Crystal record: GaB3N2Sb2 (Cm)

This crystal was modelled from AlB3N2P2 (Cm; itself made from BN by substitution) by replacing Al by Ga, then replacing P by Sb.

Method
PBE+D3(BJ): plane-wave DFT (VASP), gave the structure

Computing times, on virtual CPUs of a shared server
Method | k-points | One run
PBE+D3(BJ) (VASP) | 13×7×13 | 3.1 min on 4 CPUs
r2SCAN+D3(BJ) (VASP) | 13×7×13 | 3.8 min on 8 CPUs
One run is the wall time to compute the 8-atom cell from scratch, at fixed geometry with those k-points, plus any analysis of its bands, orbitals and charges, which differs between methods.

A machine-learned potential finds that this structure, once disturbed, distorts and gains at least 133 meV per atom. The density of states is a broadened average over interpolated bands, and can be 20% or more from the value at the Fermi level itself. The orbitals' densities at the program's own Fermi level add up to more than the PBE+D3(BJ) density of states. Two such values in three are over 10% too low, and some by half.

Structure
The crystal is monoclinic (Cm). Its primitive cell in extended XYZ format, in Å:
8
Lattice="0 2.6957 0 -1.6689 0 5.3843 8.2821 -1.3479 -0.2961" pbc="T T T"
B 5.768 1.348 4.76
B 7.519 0 1.529
B 4.069 1.348 0.574
N 4.491 0 0.177
N 7.502 1.348 0.866
Ga 4.119 0 4.056
Sb -0.585 1.348 4.121
Sb 2.408 1.348 2.18

Properties
Method | Formation energy (eV/atom) | Volume per atom (Å³) | Density of states at E_F (states/eV per atom)
PBE+D3(BJ) | 0.029 | 14.86 | 0.10

It has no band gap in PBE+D3(BJ), and the states at the Fermi level are mainly Sb p and B p.

Stability
In PBE+D3(BJ) it is unstable against its elements.